Crystal record: ZrAl2Si2 (P-3m1)

ZrAl2Si2 was built from ScAl2Si2 (P-3m1) by replacing Sc by Zr.

Method
The geometry is from r2SCAN (our DFT code, 500 eV cutoff) under symmetry constraints. Values from PBEsol (our DFT code) follow a separate relaxation.

Computing times, on virtual CPUs of a shared AMD EPYC server
Method | k-points | One run
r2SCAN (our DFT code) | 11×11×6 | 34 s on 1 CPU
PBEsol (our DFT code) | 11×11×6 | 22 s on 1 CPU
r2SCAN-L (VASP) | 11×11×6 | not given
LAK (VASP) | 11×11×6 | not given
HSE06 (our DFT code) | 9×9×5 | 46 s on 2 CPUs
RPA@r2SCAN (VASP) | n/a | not given
One run is the wall time to compute the 5-atom cell from scratch, at fixed geometry with those k-points, plus any analysis of its bands, orbitals and charges, which differs between methods. The RPA's time for a cell covers about twenty starts of its program, on the primitive cell and several k-meshes, which count as one run.

A machine-learned potential finds that this structure, once disturbed, distorts and gains at least 16 meV per atom. The plasma energy is the unscreened one, from the bands' slopes on the Fermi surface, which was sampled on a fine grid of its own, and not on the k-mesh. It is not the plasmon's energy, which is shifted by transitions between bands. Among metals that have been measured, Drude fits to optical data mostly come within 10% of such values for simple and noble metals. They are up to about 40% lower for transition metals and their compounds, and lower still for strongly correlated ones. The mean over directions is a root mean square, and can be far from the value in any one direction: here the values in the basal plane and along c differ by a factor of up to 2.4. The product ρλ of resistivity and mean free path follows from the Fermi surface alone, which was sampled on a fine grid of its own, and not on the k-mesh. It assumes one mean free path λ for all electrons, and gives neither ρ nor λ by itself. The smaller it is, the less resistivity a thin film's or wire's surfaces add. As a guide to real films it is rough: among metals that have been measured, fits to resistivity against thickness match it for some, and are larger for most, at times tenfold. The mean over directions is a harmonic one, and can be far from the value in any one direction: here the values in the basal plane and along c differ by a factor of up to 5.0.

Structure
data_ZrAl2Si2
_symmetry_space_group_name_H-M 'P-3m1'
_symmetry_Int_Tables_number 164
_cell_length_a 4.138
_cell_length_b 4.138
_cell_length_c 6.113
_cell_angle_alpha 90
_cell_angle_beta 90
_cell_angle_gamma 120
loop_
_atom_site_label
_atom_site_fract_x
_atom_site_fract_y
_atom_site_fract_z
Al1 0.3333 0.6667 0.34
Si1 0.6667 0.3333 0.2492
Zr1 0 0 0

Properties
Formation energy (eV/atom): r2SCAN gives −0.245, PBEsol gives −0.256
Volume per atom (Å³): r2SCAN gives 18.13, PBEsol gives 17.86
Drude plasma energy (mean over directions), in eV: r2SCAN gives 3.20, PBEsol gives 2.99
Resistivity times mean free path, ρλ (mean over directions), in 10⁻¹⁶ Ω m²: r2SCAN gives 32.4, PBEsol gives 32.4

It has no band gap in r2SCAN. It has none in HSE06 either.

Stability
At 0 K, PBEsol finds no imaginary vibration at the zone centre, though the machine-learned potential PET-MAD-S 1.6 finds it unstable, with imaginary vibration in a supercell of 40 atoms (down to 85i cm⁻¹). The RPA's numerical error is about 5 meV per atom in a crystal with a clear gap and 15 in one without, or at times three times that, so it doesn't resolve smaller differences. In RPA@r2SCAN (VASP), at the r2SCAN geometry, this crystal's formation energy from the elements is −0.225 eV/atom.